Relaxed structures: Ag2CdSiSTe3

The Ag and Cd atoms of Ag2CdSiSTe3 were arranged in different patterns on the sites that they share. All patterns used one cell of 16 atoms with 6 of these sites, and the atoms and the lattice relaxed.

Ag2CdSiSTe3 (Cm), Cm order with 67% unlike pairs, relaxed in HSE06 (VASP):
{"group": "Cm", "cell": {"a": 8.565, "b": 8.754, "c": 7.475, "beta": 123.79}, "sites": [["Ag", "4b", 0.0024, 0.2246, 0.0001], ["Cd", "2a", 0.4938, 0, 0.4707], ["S", "2a", 0.1178, 0, 0.2625], ["Si", "2a", 0.0129, 0, 0.4642], ["Te", "2a", 0.1567, 0.5, 0.2196], ["Te", "4b", 0.117, 0.2259, 0.7148]]}

Ag2CdSiSTe3 (Cm), Cm order with 67% unlike pairs, relaxed in PBEsol (VASP):
{"group": "Cm", "cell": {"a": 8.519, "b": 8.693, "c": 7.319, "beta": 124.39}, "sites": [["Ag", "4b", 0.4979, 0.2768, 0.0025], ["Cd", "2a", 0.4991, 0, 0.4684], ["S", "2a", 0.1224, 0, 0.257], ["Si", "2a", 0.0164, 0, 0.4639], ["Te", "2a", 0.1534, 0.5, 0.2086], ["Te", "4b", 0.1166, 0.2283, 0.722]]}

Ag2CdSiSTe3 (Cm), Cm order with 67% unlike pairs, relaxed in r2SCAN (VASP):
{"group": "Cm", "cell": {"a": 8.576, "b": 8.753, "c": 7.437, "beta": 124.06}, "sites": [["Ag", "4b", 0.4994, 0.2773, 0.0011], ["Cd", "2a", 0.4978, 0, 0.4693], ["S", "2a", 0.1209, 0, 0.2626], ["Si", "2a", 0.0147, 0, 0.464], ["Te", "2a", 0.1558, 0.5, 0.2138], ["Te", "4b", 0.1161, 0.2266, 0.7174]]}

Ag2CdSiSTe3 (P1), P1 order with 67% unlike pairs, relaxed in HSE06 (VASP):
16
Lattice="-0.1541 -4.4271 -5.9273 -0.1012 4.4725 -5.9607 8.8471 0.0518 0.0256" pbc="T T T"
Te 4.588 0.05 -10.487
S 8.472 0.066 -10.31
Ag 2.05 0.08 -9.09
Si 6.703 0.091 -9.106
Te 2.085 -2.329 -7.652
Te 6.535 2.147 -7.656
Te 2.223 2.473 -7.655
Te 6.62 -1.95 -7.625
Cd 4.335 -2.016 -5.985
Cd -0.062 2.408 -6.014
Ag -0.085 -2.426 -5.9
Ag 4.365 2.05 -5.904
Te 0.292 0.002 -4.556
S 4.177 0.018 -4.379
Si 2.408 0.042 -3.175
Ag 6.601 0.083 -3.134

Ag2CdSiSTe3 (P1), P1 order with 67% unlike pairs, relaxed in PBEsol (VASP):
16
Lattice="-0.1396 -4.3599 -5.9133 -0.1039 4.395 -5.9392 8.6516 0.035 0.0207" pbc="T T T"
Te 4.443 0.009 -10.47
S 8.352 0.056 -10.291
Ag 1.986 0.08 -9.099
Si 6.568 0.075 -9.071
Te 2.022 -2.25 -7.627
Te 6.503 -1.982 -7.594
Te 6.366 2.145 -7.629
Te 2.195 2.378 -7.617
Cd 4.244 -1.988 -5.966
Cd -0.064 2.372 -5.989
Ag -0.068 -2.415 -5.869
Ag 4.276 1.98 -5.871
Te 0.239 -0.026 -4.554
S 4.148 0.021 -4.375
Si 2.364 0.04 -3.155
Ag 6.433 0.079 -3.162

Ag2CdSiSTe3 (P1), P1 order with 67% unlike pairs, relaxed in r2SCAN (VASP):
16
Lattice="-0.1438 -4.4186 -5.919 -0.0955 4.4624 -5.9513 8.8124 0.0474 0.0144" pbc="T T T"
Te 4.572 0.033 -10.495
S 8.472 0.062 -10.293
Ag 2.066 0.093 -9.099
Si 6.691 0.091 -9.097
Te 6.5 2.162 -7.656
Te 2.07 -2.303 -7.647
Te 6.606 -1.959 -7.612
Te 2.224 2.458 -7.635
Cd 4.317 -2.008 -5.979
Cd -0.065 2.409 -6.003
Ag -0.074 -2.452 -5.883
Ag 4.356 2.012 -5.892
Te 0.285 -0.012 -4.567
S 4.186 0.016 -4.365
Si 2.405 0.045 -3.169
Ag 6.591 0.095 -3.156

Ag2CdSiSTe3 (P1), P1 order with 50% unlike pairs, relaxed in PBEsol (VASP):
16
Lattice="-0.1286 -4.3584 -5.9718 -0.1094 4.3716 -5.9815 8.5854 0.0189 0.0183" pbc="T T T"
Te 4.519 0.074 -10.682
S 8.319 0.008 -10.389
Cd 2.115 -0.008 -9.141
Si 6.537 -0.013 -9.103
Te 6.303 2.105 -7.724
Te 2.183 2.41 -7.654
Te 2.019 -2.353 -7.602
Te 6.297 -2.022 -7.637
Ag 8.384 -2.428 -5.972
Ag 4.137 -1.875 -5.967
Cd -0.113 2.311 -6.029
Ag 4.261 1.979 -5.878
Te 0.246 -0.085 -4.638
S 4.149 0.022 -4.405
Si 2.37 0.068 -3.246
Ag 6.439 0.082 -3.195

Ag2CdSiSTe3 (P1), P1 order with 50% unlike pairs, relaxed in r2SCAN (VASP):
16
Lattice="-0.1291 -4.4003 -6.0375 -0.1057 4.4197 -6.052 8.6929 0.0229 0.0141" pbc="T T T"
Te 4.589 0.082 -10.781
S 8.398 0.007 -10.488
Cd 2.156 -0.001 -9.232
Si 6.619 -0.007 -9.217
Te 6.405 2.106 -7.825
Te 2.199 2.458 -7.756
Te 2.058 -2.386 -7.712
Te 6.395 -2.008 -7.749
Ag 8.5 -2.445 -6.052
Cd -0.111 2.335 -6.097
Ag 4.212 -1.885 -6.05
Ag 4.328 2 -5.955
Te 0.272 -0.07 -4.684
S 4.15 0.026 -4.432
Si 2.384 0.07 -3.283
Ag 6.523 0.084 -3.231

Ag2CdSiSTe3 (Cm), Cm order with 50% unlike pairs, relaxed in HSE06 (VASP):
{"group": "Cm", "cell": {"a": 11.856, "b": 8.902, "c": 8.904, "beta": 91.42}, "sites": [["Ag", "2a", 0.2595, 0, 0.7343], ["Ag", "2a", 0.2657, 0.5, 0.2885], ["Ag", "4b", 0.4953, 0.2246, 0.5021], ["Cd", "4b", 0.0078, 0.2333, 0.0036], ["S", "2a", 0.3664, 0, 0.4751], ["S", "2a", 0.3725, 0.5, 0.9899], ["Si", "2a", 0.2654, 0, 0.2774], ["Si", "2a", 0.2717, 0.5, 0.7838], ["Te", "2a", 0.3757, 0, 0.0344], ["Te", "2a", 0.3939, 0.5, 0.5589], ["Te", "4b", 0.1434, 0.2319, 0.2663], ["Te", "4b", 0.1446, 0.273, 0.7537]]}

Ag2CdSiSTe3 (Cm), Cm order with 50% unlike pairs, relaxed in PBEsol (VASP):
{"group": "Cm", "cell": {"a": 11.849, "b": 8.766, "c": 8.648, "beta": 91.42}, "sites": [["Ag", "2a", 0.2615, 0, 0.7407], ["Ag", "2a", 0.2743, 0.5, 0.266], ["Ag", "4b", 0.4914, 0.224, 0.5014], ["Cd", "4b", 0.0084, 0.2323, 0.0057], ["S", "2a", 0.3675, 0, 0.4856], ["S", "2a", 0.3732, 0.5, 0.9981], ["Si", "2a", 0.264, 0, 0.2811], ["Si", "2a", 0.2695, 0.5, 0.7839], ["Te", "2a", 0.3767, 0, 0.0309], ["Te", "2a", 0.3928, 0.5, 0.5503], ["Te", "4b", 0.1428, 0.2681, 0.7497], ["Te", "4b", 0.1442, 0.2388, 0.2717]]}

Ag2CdSiSTe3 (Cm), Cm order with 50% unlike pairs, relaxed in r2SCAN (VASP):
{"group": "Cm", "cell": {"a": 11.867, "b": 8.886, "c": 8.825, "beta": 91.33}, "sites": [["Ag", "2a", 0.2607, 0, 0.7379], ["Ag", "2a", 0.2714, 0.5, 0.2768], ["Ag", "4b", 0.4931, 0.2238, 0.5019], ["Cd", "4b", 0.008, 0.2326, 0.0047], ["S", "2a", 0.3659, 0, 0.4786], ["S", "2a", 0.372, 0.5, 0.9934], ["Si", "2a", 0.2644, 0, 0.2791], ["Si", "2a", 0.2707, 0.5, 0.7841], ["Te", "2a", 0.3764, 0, 0.0333], ["Te", "2a", 0.3935, 0.5, 0.5558], ["Te", "4b", 0.1439, 0.2346, 0.2686], ["Te", "4b", 0.144, 0.2714, 0.7521]]}
